Relaxed structures: GaAl2BN4

Hydrostatic pressure was applied to GaAl2BN4. The atoms and the lattice relaxed at each pressure.

GaAl2BN4 (Pmm2), at 2 GPa, relaxed in rev-vdW-DF2 (VASP):
{"group": "Pmm2", "cell": {"a": 2.976, "b": 6.448, "c": 5.28}, "sites": [["Al", "1a", 0, 0, 0.0453], ["Al", "1d", 0.5, 0.5, 0.4553], ["B", "1c", 0.5, 0, 0.5589], ["Ga", "1b", 0, 0.5, 0.947], ["N", "1a", 0, 0, 0.4109], ["N", "1b", 0, 0.5, 0.6161], ["N", "1c", 0.5, 0, 0.8379], ["N", "1d", 0.5, 0.5, 0.1286]]}

GaAl2BN4 (Pmm2), at 4 GPa, relaxed in rev-vdW-DF2 (VASP):
{"group": "Pmm2", "cell": {"a": 2.962, "b": 6.203, "c": 5.279}, "sites": [["Al", "1a", 0, 0, 0.0478], ["Al", "1d", 0.5, 0.5, 0.4534], ["B", "1c", 0.5, 0, 0.5607], ["Ga", "1b", 0, 0.5, 0.9443], ["N", "1a", 0, 0, 0.4127], ["N", "1b", 0, 0.5, 0.6148], ["N", "1c", 0.5, 0, 0.8391], ["N", "1d", 0.5, 0.5, 0.1273]]}

GaAl2BN4 (Pmm2), at 8 GPa, relaxed in rev-vdW-DF2 (VASP):
{"group": "Pmm2", "cell": {"a": 2.936, "b": 5.883, "c": 5.278}, "sites": [["Al", "1a", 0, 0, 0.0517], ["Al", "1d", 0.5, 0.5, 0.4505], ["B", "1c", 0.5, 0, 0.5633], ["Ga", "1b", 0, 0.5, 0.9399], ["N", "1a", 0, 0, 0.4153], ["N", "1b", 0, 0.5, 0.6128], ["N", "1c", 0.5, 0, 0.8409], ["N", "1d", 0.5, 0.5, 0.1256]]}
